Computed properties of La3SnO2 (I4/mmm)

The starting structure is a calculated one from the Alexandria database (agm005868335).

Method
r2SCAN: meta-GGA DFT (VASP), gave the structure
HSE06: hybrid DFT (VASP), at the r2SCAN geometry
PBEsol: plane-wave DFT (VASP), relaxed for itself
MACE-MPA-0: machine-learned potential, relaxed for itself

Computing times, on virtual CPUs of a shared Intel Xeon server
Method | k-points | One run
r2SCAN (VASP) | 8×8×8 | 3.4 min on 6 CPUs
PBEsol (VASP) | 8×8×8 | 3.4 min on 1 CPU
SCAN (VASP) | 8×8×8 | 15 min on 1 CPU
HSE06 (VASP) | 6×6×6 | 8 min on 12 CPUs
HSE12 (VASP) | 6×6×6 | 9.3 min on 12 CPUs
MACE-MPA-0 | n/a | under 1 s on 1 CPU
One run is the wall time to compute the 6-atom cell from scratch, at fixed geometry with those k-points, plus any analysis of its bands, orbitals and charges, which differs between methods. HSE06 (VASP) takes its exact exchange from every second k-point along each axis. HSE12 (VASP) takes its exact exchange from every second k-point along each axis.

HSE06 tends to make a metal's bands too wide and its moments too large, so a GGA is often nearer to measurement. The density of states is a broadened average over interpolated bands, and can be 20% or more from the value at the Fermi level itself.

Properties
Method | Formation energy (eV/atom) | Volume per atom (Å³) | Density of states at E_F (states/eV per atom)
r2SCAN | −2.455 | 23.68 | 0.36
HSE06 | n/a | n/a | 0.26
PBEsol | −2.285 | 22.90 | 0.40
MACE-MPA-0 | −2.276 | 23.62 | n/a

It has no band gap in r2SCAN, and the states at the Fermi level are mainly La d. It has none in HSE06 or HSE12 either.

Stability
At 0 K, MACE-MPA-0 finds it unstable against strain.

Structure
The crystal is tetragonal (I4/mmm). Its primitive cell in POSCAR format:
La3SnO2
1.0
-4.8215 0 0
0 4.8215 0
2.4108 -2.4108 -6.1127
O Sn La
2 1 3
Direct
0.8033 0.8033 0.6067
0.1967 0.1967 0.3933
0.5 0.5 0
0 0 0
0.75 0.25 0.5
0.25 0.75 0.5